Relaxed structures: CaMgPd

The outermost plane of Mg on both faces of a (100) film of CaMgPd was replaced by Cd, In or Sn. The film has 24 atoms in its cell. They relaxed, at the in-plane lattice that an earlier step gave it.

A (100) film of CaMgPd, about 14 Å thick, relaxed in PBEsol:
24
Lattice="4.2873 0 0 0 8.4231 0 0 0 27.2084" pbc="T T F"
Pd 1.072 3.201 6.751
Mg 3.215 4.649 7.143
Ca 3.215 1.512 7.894
Ca 1.072 6.856 8.495
Mg 1.072 3.683 9.256
Pd 3.215 5.318 9.821
Pd 1.072 1.033 10.047
Mg 3.215 7.925 10.75
Ca 3.215 2.743 11.592
Ca 1.072 5.694 12.033
Mg 1.072 0.541 12.765
Pd 3.215 7.383 13.438
Pd 1.072 3.172 13.77
Mg 3.215 4.752 14.443
Ca 3.215 1.483 15.175
Ca 1.072 6.955 15.616
Mg 1.072 3.713 16.459
Pd 3.215 5.244 17.162
Pd 1.072 1.106 17.388
Mg 3.215 7.895 17.952
Ca 3.215 2.644 18.713
Ca 1.072 5.724 19.315
Mg 1.072 0.438 20.065
Pd 3.215 7.412 20.458

A (100) film of CaMgPd, about 14 Å thick, relaxed in r2SCAN:
24
Lattice="4.2873 0 0 0 8.4231 0 0 0 27.2084" pbc="T T F"
Pd 1.072 3.233 6.633
Mg 3.215 4.663 7.059
Ca 3.215 1.511 7.805
Ca 1.072 6.856 8.429
Mg 1.072 3.675 9.158
Pd 3.215 5.302 9.758
Pd 1.072 1.027 10.008
Mg 3.215 7.923 10.717
Ca 3.215 2.743 11.556
Ca 1.072 5.686 12.012
Mg 1.072 0.535 12.745
Pd 3.215 7.384 13.423
Pd 1.072 3.173 13.786
Mg 3.215 4.746 14.464
Ca 3.215 1.474 15.197
Ca 1.072 6.954 15.652
Mg 1.072 3.712 16.492
Pd 3.215 5.238 17.201
Pd 1.072 1.091 17.45
Mg 3.215 7.887 18.05
Ca 3.215 2.644 18.779
Ca 1.072 5.723 19.404
Mg 1.072 0.451 20.149
Pd 3.215 7.445 20.576

A (100) film of CaMgPd, about 14 Å thick, with Cd for the outermost Mg, relaxed in PBEsol:
24
Lattice="4.2873 0 0 0 8.4231 0 0 0 26.7073" pbc="T T F"
Pd 1.072 3.148 6.492
Cd 3.215 4.702 6.949
Ca 3.215 1.535 7.617
Ca 1.072 6.809 8.195
Mg 1.072 3.673 9.008
Pd 3.215 5.32 9.656
Pd 1.072 1.028 9.769
Mg 3.215 7.934 10.477
Ca 3.215 2.747 11.355
Ca 1.072 5.7 11.794
Mg 1.072 0.551 12.501
Pd 3.215 7.392 13.174
Pd 1.072 3.18 13.533
Mg 3.215 4.763 14.206
Ca 3.215 1.488 14.914
Ca 1.072 6.958 15.352
Mg 1.072 3.723 16.23
Pd 3.215 5.239 16.938
Pd 1.072 1.108 17.051
Mg 3.215 7.885 17.699
Ca 3.215 2.597 18.513
Ca 1.072 5.747 19.091
Cd 1.072 0.491 19.758
Pd 3.215 7.36 20.215

A (100) film of CaMgPd, about 14 Å thick, with Cd for the outermost Mg, relaxed in r2SCAN:
24
Lattice="4.2873 0 0 0 8.4231 0 0 0 26.7073" pbc="T T F"
Pd 1.072 3.17 6.381
Cd 3.215 4.743 6.833
Ca 3.215 1.54 7.53
Ca 1.072 6.814 8.124
Mg 1.072 3.66 8.918
Pd 3.215 5.299 9.585
Pd 1.072 1.02 9.732
Mg 3.215 7.929 10.442
Ca 3.215 2.742 11.324
Ca 1.072 5.689 11.767
Mg 1.072 0.542 12.482
Pd 3.215 7.39 13.159
Pd 1.072 3.179 13.549
Mg 3.215 4.753 14.225
Ca 3.215 1.478 14.94
Ca 1.072 6.954 15.383
Mg 1.072 3.717 16.265
Pd 3.215 5.231 16.975
Pd 1.072 1.087 17.122
Mg 3.215 7.872 17.789
Ca 3.215 2.602 18.583
Ca 1.072 5.752 19.177
Cd 1.072 0.532 19.875
Pd 3.215 7.381 20.326

A (100) film of CaMgPd, about 14 Å thick, with In for the outermost Mg, relaxed in PBEsol:
24
Lattice="4.2873 0 0 0 8.4231 0 0 0 26.7073" pbc="T T F"
Pd 1.072 3.247 6.459
In 3.215 4.728 6.892
Ca 3.215 1.53 7.619
Ca 1.072 6.821 8.196
Mg 1.072 3.649 9.009
Pd 3.215 5.303 9.627
Pd 1.072 1.011 9.786
Mg 3.215 7.918 10.495
Ca 3.215 2.733 11.351
Ca 1.072 5.688 11.787
Mg 1.072 0.534 12.531
Pd 3.215 7.377 13.186
Pd 1.072 3.165 13.522
Mg 3.215 4.746 14.177
Ca 3.215 1.477 14.92
Ca 1.072 6.944 15.356
Mg 1.072 3.706 16.212
Pd 3.215 5.222 16.921
Pd 1.072 1.092 17.08
Mg 3.215 7.86 17.698
Ca 3.215 2.609 18.512
Ca 1.072 5.742 19.088
In 1.072 0.516 19.815
Pd 3.215 7.459 20.248

A (100) film of CaMgPd, about 14 Å thick, with In for the outermost Mg, relaxed in r2SCAN:
24
Lattice="4.2873 0 0 0 8.4231 0 0 0 26.7073" pbc="T T F"
Pd 1.072 3.269 6.345
In 3.215 4.751 6.795
Ca 3.215 1.529 7.528
Ca 1.072 6.823 8.13
Mg 1.072 3.638 8.914
Pd 3.215 5.288 9.567
Pd 1.072 1.004 9.744
Mg 3.215 7.917 10.462
Ca 3.215 2.733 11.315
Ca 1.072 5.681 11.762
Mg 1.072 0.529 12.511
Pd 3.215 7.378 13.169
Pd 1.072 3.166 13.538
Mg 3.215 4.741 14.196
Ca 3.215 1.469 14.945
Ca 1.072 6.944 15.392
Mg 1.072 3.705 16.245
Pd 3.215 5.216 16.963
Pd 1.072 1.076 17.14
Mg 3.215 7.85 17.793
Ca 3.215 2.611 18.578
Ca 1.072 5.741 19.179
In 1.072 0.539 19.912
Pd 3.215 7.48 20.362

A (100) film of CaMgPd, about 14 Å thick, with Sn for the outermost Mg, relaxed in PBEsol:
24
Lattice="4.2873 0 0 0 8.4231 0 0 0 26.7073" pbc="T T F"
Pd 1.072 3.385 6.414
Sn 3.215 4.773 6.857
Ca 3.215 1.562 7.61
Ca 1.072 6.795 8.167
Mg 1.072 3.632 8.996
Pd 3.215 5.252 9.604
Pd 1.072 0.986 9.763
Mg 3.215 7.891 10.483
Ca 3.215 2.714 11.334
Ca 1.072 5.672 11.792
Mg 1.072 0.512 12.513
Pd 3.215 7.363 13.183
Pd 1.072 3.152 13.524
Mg 3.215 4.724 14.194
Ca 3.215 1.46 14.915
Ca 1.072 6.926 15.373
Mg 1.072 3.679 16.225
Pd 3.215 5.197 16.945
Pd 1.072 1.041 17.103
Mg 3.215 7.843 17.711
Ca 3.215 2.583 18.541
Ca 1.072 5.774 19.098
Sn 1.072 0.562 19.851
Pd 3.215 7.597 20.294

A (100) film of CaMgPd, about 14 Å thick, with Sn for the outermost Mg, relaxed in r2SCAN:
24
Lattice="4.2873 0 0 0 8.4231 0 0 0 26.7073" pbc="T T F"
Pd 1.072 3.398 6.287
Sn 3.215 4.784 6.758
Ca 3.215 1.562 7.519
Ca 1.072 6.798 8.098
Mg 1.072 3.629 8.891
Pd 3.215 5.238 9.541
Pd 1.072 0.981 9.714
Mg 3.215 7.891 10.45
Ca 3.215 2.716 11.291
Ca 1.072 5.666 11.77
Mg 1.072 0.509 12.491
Pd 3.215 7.366 13.166
Pd 1.072 3.155 13.541
Mg 3.215 4.721 14.216
Ca 3.215 1.455 14.938
Ca 1.072 6.927 15.416
Mg 1.072 3.679 16.258
Pd 3.215 5.193 16.993
Pd 1.072 1.027 17.166
Mg 3.215 7.841 17.816
Ca 3.215 2.586 18.609
Ca 1.072 5.773 19.188
Sn 1.072 0.573 19.949
Pd 3.215 7.609 20.421
